Relaxed structures: Ru2CoNiAl4

The amount of Ir in Ru2CoNiAl4 was varied, by putting it in place of one Ru atom in cells of 32 and 16 atoms. In each cell the atoms and the lattice relaxed.

Ru2CoNiAl4 (Cmmm), relaxed in PBEsol (VASP):
{"group": "Cmmm", "cell": {"a": 5.887, "b": 11.483, "c": 2.938}, "sites": [["Al", "8p", 0.2449, 0.3769, 0], ["Co", "2c", 0, 0.5, 0.5], ["Ni", "2d", 0, 0, 0.5], ["Ru", "4j", 0, 0.2468, 0.5]]}

Ir substituting for Ru in Ru2CoNiAl4 (Cmmm), 12.5% Ir, relaxed in r2SCAN (VASP):
32
Lattice="2.9532 -5.7293 2.9479 2.9532 5.7293 2.9479 -5.9093 0 5.8986" pbc="T T T"
Ni 0.002 -0.001 1.473
Al 1.506 1.425 2.948
Al 1.492 -1.408 2.964
Ru 2.953 -2.903 4.409
Ru -0.001 -2.829 4.423
Co -2.955 -0.001 4.426
Ni -0.001 0.006 4.423
Co 2.953 -0.001 4.42
Ru -0.001 2.828 4.423
Ru 2.966 2.901 4.422
Al -1.434 -4.32 5.885
Al 1.445 -4.306 5.897
Al -4.416 -1.409 5.882
Al -1.494 -1.408 5.882
Al 1.506 -1.425 5.897
Al 4.398 -1.425 5.897
Al -4.388 1.411 5.911
Al -1.509 1.425 5.898
Al 1.506 1.423 5.897
Al 4.385 1.409 5.909
Al -1.447 4.304 5.897
Al 1.445 4.305 5.897
Ir -2.956 -2.896 7.372
Ru -0.015 -2.829 7.372
Co -2.956 -0.019 7.372
Ni -0.004 -0.001 7.373
Co 2.952 -0.007 7.371
Ru -0.002 2.826 7.385
Ru -2.956 2.902 7.372
Al -1.523 1.411 8.834
Al -1.496 -1.409 8.862
Ni -0.003 0.02 10.32

Ir substituting for Ru in Ru2CoNiAl4 (Cmmm), 12.5% Ir, relaxed in PBEsol (VASP):
32
Lattice="2.9475 -5.7311 2.9404 2.9475 5.7311 2.9404 -5.8978 0 5.8835" pbc="T T T"
Ni 0.001 -0.001 1.469
Al 1.504 1.418 2.941
Al 1.49 -1.402 2.956
Ru 2.947 -2.905 4.399
Ru -0.001 -2.828 4.412
Co -2.949 -0.001 4.414
Ni -0.001 0.006 4.412
Co 2.947 -0.001 4.409
Ru -0.001 2.827 4.412
Ru 2.959 2.903 4.411
Al -1.431 -4.328 5.87
Al 1.442 -4.315 5.882
Al -4.406 -1.403 5.868
Al -1.492 -1.402 5.868
Al 1.504 -1.418 5.882
Al 4.389 -1.419 5.882
Al -4.379 1.405 5.896
Al -1.506 1.418 5.883
Al 1.504 1.416 5.882
Al 4.376 1.403 5.894
Al -1.444 4.312 5.882
Al 1.442 4.313 5.881
Ir -2.95 -2.899 7.353
Ru -0.014 -2.828 7.353
Co -2.95 -0.019 7.353
Ni -0.003 -0.001 7.355
Co 2.946 -0.007 7.352
Ru -0.002 2.826 7.365
Ru -2.95 2.904 7.353
Al -1.494 -1.403 8.839
Al -1.521 1.405 8.811
Ni -0.002 0.019 10.294

Ir substituting for Ru in Ru2CoNiAl4 (Cmmm), 25% Ir, relaxed in r2SCAN (VASP):
16
Lattice="0 0 -5.8952 -5.9129 0 0 -2.9565 5.7296 0" pbc="T T T"
Ni -5.913 0.013 -4.421
Ir -5.913 2.835 -4.421
Ru -2.956 2.901 -4.421
Co -5.913 5.713 -4.421
Al -4.39 1.413 -2.936
Al -1.523 1.413 -2.936
Al -7.376 4.317 -2.931
Al -4.45 4.317 -2.931
Ni -5.913 0.011 -1.474
Ru -5.913 2.825 -1.474
Ru -2.956 2.899 -1.474
Co -5.913 5.719 -1.474
Al -4.39 1.413 -0.012
Al -1.523 1.413 -0.012
Al -7.376 4.317 -0.017
Al -4.45 4.317 -0.017

Ir substituting for Ru in Ru2CoNiAl4 (Cmmm), 25% Ir, relaxed in PBEsol (VASP):
16
Lattice="0 0 -5.8855 -5.9048 0 0 -2.9524 5.7259 0" pbc="T T T"
Ni -5.905 0.013 -4.414
Ir -5.905 2.83 -4.414
Ru -2.952 2.902 -4.414
Co -5.905 5.709 -4.414
Al -4.382 1.407 -2.931
Al -1.522 1.407 -2.931
Al -7.364 4.32 -2.926
Al -4.446 4.32 -2.926
Ni -5.905 0.012 -1.471
Ru -5.905 2.82 -1.471
Ru -2.952 2.9 -1.471
Co -5.905 5.714 -1.471
Al -4.382 1.407 -0.011
Al -1.522 1.407 -0.011
Al -7.364 4.32 -0.016
Al -4.446 4.32 -0.016
